Relaxed structures: MgZn4Se4Te

One point defect at a time was put into MgZn4Se4Te: Se vacancy (site 4 of 4); Li interstitial. The perfect cell has 30 atoms. Its lattice was held, and the atoms relaxed.

MgZn4Se4Te (Cm), relaxed in r2SCAN:
{"group": "Cm", "cell": {"a": 13.65, "b": 4.113, "c": 10.074, "beta": 119.74}, "sites": [["Mg", "2a", 0.3029, 0.5, 0.2034], ["Se", "2a", 0.0049, 0, 0.243], ["Se", "2a", 0.1972, 0, 0.0477], ["Se", "2a", 0.2991, 0.5, 0.4571], ["Se", "2a", 0.4016, 0, 0.8555], ["Te", "2a", 0.0966, 0.5, 0.6458], ["Zn", "2a", 0.0007, 0, 0.9955], ["Zn", "2a", 0.0999, 0.5, 0.3868], ["Zn", "2a", 0.2071, 0, 0.811], ["Zn", "2a", 0.3902, 0, 0.6041]]}

MgZn4Se4Te (Cm), relaxed in PBEsol:
{"group": "Cm", "cell": {"a": 13.579, "b": 4.089, "c": 10.022, "beta": 119.74}, "sites": [["Mg", "2a", 0.3032, 0.5, 0.2039], ["Se", "2a", 0.0059, 0, 0.2432], ["Se", "2a", 0.1963, 0, 0.0461], ["Se", "2a", 0.2995, 0.5, 0.4586], ["Se", "2a", 0.4013, 0, 0.8557], ["Te", "2a", 0.0963, 0.5, 0.6453], ["Zn", "2a", 0.0003, 0, 0.9951], ["Zn", "2a", 0.1, 0.5, 0.387], ["Zn", "2a", 0.2069, 0, 0.8103], ["Zn", "2a", 0.3904, 0, 0.6049]]}

A neutral Se vacancy (site 4 of 4) in MgZn4Se4Te (Cm), 30-atom cell, relaxed in r2SCAN:
29
Lattice="-6.8252 -6.1697 0.013 -6.8252 6.1697 0.013 4.9805 0 -8.757" pbc="T T T"
Se -6.153 0.031 -8.366
Se 0.632 -2.028 -8.349
Se 0.512 2.123 -8.325
Zn -2.043 2.45 -8.123
Mg 1.288 0.07 -7.026
Mg -5.499 2.099 -7.001
Mg -5.56 -2.03 -6.944
Se -2.98 -2.125 -6.653
Se -2.983 6.131 -6.668
Zn -2.452 3.719 -5.885
Zn -2.388 -4.208 -5.381
Zn -2.281 -0.499 -5.054
Se -6.966 -2.059 -4.787
Se -6.823 2.043 -4.771
Se 0.016 -0.005 -4.743
Zn -6.368 -4.049 -3.472
Zn -6.48 -0.025 -3.407
Zn -6.253 4.064 -3.408
Te -3.648 4.071 -3.311
Te -3.735 -4.119 -3.112
Te -3.817 0.013 -3.068
Zn -3.013 -2.056 -1.661
Zn -9.816 -0.063 -1.724
Zn -3.12 2.136 -1.65
Se -7.477 -4.052 -1.274
Se -7.42 4.157 -1.243
Se -7.449 0.146 -1.137
Zn -6.785 -6.094 -0.061
Zn -6.791 -1.974 -0.101

A neutral Se vacancy (site 4 of 4) in MgZn4Se4Te (Cm), 30-atom cell, relaxed in PBEsol:
29
Lattice="-6.7894 -6.1338 0.0134 -6.7894 6.1338 0.0134 4.955 0 -8.7117" pbc="T T T"
Se 0.63 -2.034 -8.302
Se -6.109 0.07 -8.313
Se 0.473 2.116 -8.29
Zn -2.067 2.369 -8.156
Mg 1.278 0.07 -6.992
Mg -5.55 -2.005 -6.902
Mg -5.261 2.113 -6.941
Se -2.967 -2.126 -6.618
Se -2.957 6.078 -6.627
Zn -2.475 3.675 -5.864
Zn -2.354 -4.188 -5.354
Zn -2.278 -0.494 -5.027
Se -6.974 -2.053 -4.753
Se -6.763 2.032 -4.766
Se 0.015 -0.008 -4.701
Zn -6.338 -4.026 -3.448
Zn -6.461 -0.01 -3.398
Zn -6.23 4.027 -3.389
Te -3.633 4.055 -3.301
Te -3.713 -4.09 -3.103
Te -3.817 0.013 -3.049
Zn -9.779 -0.056 -1.706
Zn -3.005 -2.038 -1.647
Zn -3.119 2.127 -1.644
Se -7.451 -4.025 -1.262
Se -7.385 4.14 -1.229
Se -7.414 0.159 -1.117
Zn -6.75 -1.967 -0.087
Zn -6.731 -6.047 -0.05

A neutral Li interstitial in MgZn4Se4Te (Cm), 30-atom cell, relaxed in r2SCAN:
31
Lattice="-6.8252 -6.1697 0.013 -6.8252 6.1697 0.013 4.9805 0 -8.757" pbc="T T T"
Zn -1.911 -1.99 -8.729
Se -6.277 0.058 -8.282
Se 0.549 2.131 -8.295
Se 0.495 -1.99 -8.245
Mg -5.597 -1.99 -6.923
Mg 1.17 0.075 -6.921
Mg -5.655 2.114 -6.908
Se 3.734 -0.019 -6.67
Se -3.091 2.208 -6.657
Se -3.047 -1.99 -6.524
Zn -2.524 -4.203 -5.424
Zn -2.524 0.223 -5.424
Zn -2.438 4.179 -5.349
Se -6.906 -1.99 -4.719
Se -0.136 0.055 -4.698
Se -6.961 2.134 -4.685
Li -1.956 -1.99 -3.982
Zn -6.436 -4.034 -3.427
Zn -6.436 0.054 -3.427
Zn -6.192 4.179 -3.418
Te -3.803 -4.051 -3.052
Te -3.803 0.07 -3.052
Te -3.662 4.179 -3.021
Zn -9.899 0.095 -1.556
Zn -3.074 2.095 -1.569
Zn -3.181 -1.99 -1.509
Se -7.512 4.179 -1.298
Se -7.483 -4.049 -1.205
Se -7.483 0.068 -1.205
Zn -0.017 0.044 -0.057
Zn -6.842 2.146 -0.044

A neutral Li interstitial in MgZn4Se4Te (Cm), 30-atom cell, relaxed in PBEsol:
31
Lattice="-6.7894 -6.1338 0.0134 -6.7894 6.1338 0.0134 4.955 0 -8.7117" pbc="T T T"
Zn -1.899 -1.979 -8.687
Se -6.249 0.057 -8.253
Se 0.54 2.119 -8.267
Se 0.492 -1.979 -8.214
Mg -5.562 -1.979 -6.885
Mg 1.168 0.078 -6.88
Mg -5.622 2.098 -6.867
Se 3.729 -0.015 -6.635
Se -3.06 2.192 -6.621
Se -3.015 -1.979 -6.49
Zn -2.506 -4.172 -5.387
Zn -2.506 0.215 -5.387
Zn -2.423 4.155 -5.32
Se -6.871 -1.979 -4.683
Se -0.136 0.056 -4.659
Se -6.926 2.121 -4.646
Li -1.945 -1.979 -3.949
Zn -6.404 -4.009 -3.402
Zn -6.404 0.052 -3.402
Zn -6.165 4.155 -3.394
Te -3.789 -4.03 -3.042
Te -3.789 0.072 -3.042
Te -3.645 4.155 -3.012
Zn -9.849 0.094 -1.555
Zn -3.06 2.083 -1.569
Zn -3.165 -1.979 -1.513
Se -7.479 4.155 -1.289
Se -7.448 -4.024 -1.197
Se -7.448 0.066 -1.197
Zn -0.02 0.044 -0.062
Zn -6.81 2.132 -0.049
